Computed properties of U2RhMg8 (P4/mmm)

This crystal was modelled from U2RhIn8 (P4/mmm) by replacing In by Mg.

We optimised the atoms and lattice with plane-wave PBEsol in our DFT code, keeping the symmetry. We then ran the hybrid HSE06 (our DFT code) on the result.

Computing times, on virtual CPUs of a shared AMD EPYC server
Method | k-points | One run
PBEsol (our DFT code) | 7×7×3 | 1.8 min on 1 CPU
r2SCAN (VASP) | 7×7×3 | not given
TM (VASP) | 7×7×3 | not given
HSE06 (our DFT code) | 7×7×3 | 6 min on 16 CPUs
One run is the wall time to compute the 11-atom cell from scratch, at fixed geometry with those k-points, plus any analysis of its bands, orbitals and charges, which differs between methods.

A machine-learned potential finds that this structure, once disturbed, distorts and gains at least 22 meV per atom. In compounds of U, Np and Pu the orbital moment opposes the spin and is usually the larger, so a spin moment doesn't compare with a measured moment. Several 5f metals to which DFT gives moments, such as δ-Pu and UAl2, really have no magnetic order. Spin-orbit coupling is strong in a 5f shell, and a method leaves it out unless its name or settings say otherwise. Spin-orbit coupling splits 5f bands by about 1 eV, so the gaps, masses and densities of states of a method without it are rough. PBEsol: Without a Hubbard U, the 5f levels lie too near the Fermi level, and PBEsol's volumes for magnetic 5f compounds are typically 4 to 5% below the measured ones. HSE06: A partly filled 5f shell can settle in one of several states, which need not be the lowest, nor the same in every cell. HSE06 tends to make a metal's bands too wide and its moments too large, so a GGA is often nearer to measurement. The density of states is a broadened average over interpolated bands, and can be 20% or more from the value at the Fermi level itself. Bulk U2RhMg8 was computed with parallel spins. At its relaxed geometry under PBEsol, the lower of two antiparallel starts ends within 15 meV per magnetic atom, so the true order is left open.

The crystal is tetragonal (P4/mmm). Its primitive cell in fractional coordinates:
a, b, c = 4.523, 4.523, 12.287 Å; α, β, γ = 90°, 90°, 90°
Rh 0.5 0.5 0
Mg 0 0.5 0.5
Mg 0.5 0 0.5
Mg 0 0.5 0.8831
Mg 0.5 0 0.8831
Mg 0 0.5 0.1169
Mg 0.5 0 0.1169
Mg 0 0 0.6895
Mg 0 0 0.3105
U 0.5 0.5 0.6948
U 0.5 0.5 0.3052

Property | Method and value
Formation energy (eV/atom) | PBEsol gives 0.383
Spin moment per atom (μB) | PBEsol gives 0.63, HSE06 gives 0.60
Volume per atom (Å³) | PBEsol gives 22.86
Density of states within 0.4 eV of E_F (states/eV per atom) | PBEsol gives 1.86, HSE06 gives 0.72

It has no band gap in PBEsol, and the states at the Fermi level are mainly U f. It has none in HSE06 either. The machine-learned potential PET-OMat-S disagrees on the formation energy, giving 0.253 eV/atom.

At 0 K, the machine-learned potential PET-OMat-S finds it unstable, with imaginary vibration in a supercell of 44 atoms (down to 34i cm⁻¹). In PBEsol it is unstable against its elements.